Orthorhombic Hf2ZrTiWN5 from first principles

Hf2ZrTiWN5 was derived from Hf2ZrTi2N5 (Imm2; itself made from TiN by substitution) by replacing 50% of the Ti by W in an ordered pattern.

The geometry is from r2SCAN (VASP, 520 eV cutoff) under symmetry constraints. Values from the machine-learned potential PET-OMat-S follow a separate relaxation.

Computing times, on virtual CPUs of a shared Intel Xeon server
Method | k-points | One run
r2SCAN (VASP) | 11×11×11 | 4 min on 8 CPUs
r2SCAN+rVV10 (VASP) | 11×11×11 | 5 min on 6 CPUs
PET-OMat-S | n/a | under 1 s on 1 CPU
One run is the wall time to compute the 10-atom cell from scratch, at fixed geometry with those k-points, plus any analysis of its bands, orbitals and charges, which differs between methods.

A machine-learned potential finds that this structure, once disturbed, distorts and gains at least 12 meV per atom. The density of states is a broadened average over interpolated bands, and can be 20% or more from the value at the Fermi level itself.

The crystal is orthorhombic, Imm2 (No. 44), with a = 3.137 Å, b = 4.448 Å, c = 15.699 Å. Its sites are N 2b (1/2, 0, 0.4985), 2b (1/2, 0, 0.1036), 2b (0, 1/2, 0.1971), 2b (1/2, 0, 0.3083), 2b (0, 1/2, 0.3931); W 2a (0, 0, 0.7963); Ti 2a (0, 0, 0.4018); Zr 2a (0, 0, 0.9945); Hf 2a (0, 0, 0.5985), 2a (0, 0, 0.2083).

Property | Method and value
Formation energy (eV/atom) | r2SCAN gives −1.559, PET-OMat-S gives −1.418
Volume per atom (Å³) | r2SCAN gives 10.95, PET-OMat-S gives 11.06
Density of states within 0.4 eV of E_F (states/eV per atom) | r2SCAN gives 0.39

It has no band gap in r2SCAN. Local-orbital LDA in the program SIESTA disagrees on the formation energy, giving −2.022 eV/atom.

At 0 K, PET-OMat-S finds it unstable, with imaginary vibration at the zone centre (down to 124i cm⁻¹).